Mg7Gd6Cu16 (Fm-3m)

The starting structure is that of Tm6Cu16Al7 (Fm-3m), with Tm replaced by Gd, and Al replaced by Mg.

VASP relaxed the atoms and the lattice in PBE+U, with PBE PAW potentials (Mg, Cu, Gd), a 520 eV cutoff, Gaussian smearing of 0.1 eV, U = 6 eV on Gd f and 4×4×4 k-points along the computed cell's own vectors. The spins are collinear and spin–orbit coupling is left out, so no moment has an orbital part. An atom's moment is the part within a sphere round it, so the atoms' moments needn't add up to the cell's. In a test, a search of spin orders like the one below ended with antiparallel spins for three in four known antiferromagnets, and with parallel ones for seven in eight ferromagnets.

Computing times, on virtual CPUs of a shared server
Method | k-points | Work | Runs | Total CPU time
PBE+U (VASP) | 4×4×4 | 1 cell of 29 atoms, relaxed | 4 | 25 h
A total includes any relaxation, mostly from another method's geometry, and further runs for band edges, spin states, other properties or references, whose cells and meshes can differ.

The PBE+U formation energy is against the pure elements, each relaxed by the same method, and has no fitted corrections. In a test on known compounds, such values lay typically 0.05 eV per atom from measured enthalpies, and over 0.18 in one case of ten. It doesn't show whether the crystal is stable against other compounds.

The crystal is cubic, Fm-3m (No. 225), with a = 12.798 Å. These and the sites are of the conventional cell, and the computed one has 29 atoms.

Element | Site | Position | Spin moment in PBE+U (μB)
Mg | 24d | 0, 1/4, 1/4 | 0.01
Mg | 4a | 0, 0, 0 | 0.00
Cu | 32f | 0.1755, 0.1755, 0.3245 | 0.01
Cu | 32f | 0.1259, 0.1259, 0.1259 | 0.01
Gd | 24e | 0, 0, 0.2853 | 7.00

Property | Method and value
Net spin moment of the 29-atom cell | PBE+U gives 45.66 μB
Formation energy | PBE+U gives −0.146 eV/atom
Volume | PBE+U gives 18.07 Å³ per atom

In PBE+U the state given has parallel spins, and no gap or one of under 0.1 eV. Its spins started with sizes of 7 μB on Gd. The crystal was first relaxed from a start with parallel spins, and two other patterns of signs were then tried at that geometry. The first state is the one given. The nearest other had antiparallel spins that don't cancel, with a net moment of 30.69 μB for this cell, and lay 4 meV per atom of Gd above it. So small a difference leaves the true order open. The relaxation kept the symmetry of the atoms and their starting spins. Any distortions of under 0.02 Å were then averaged out.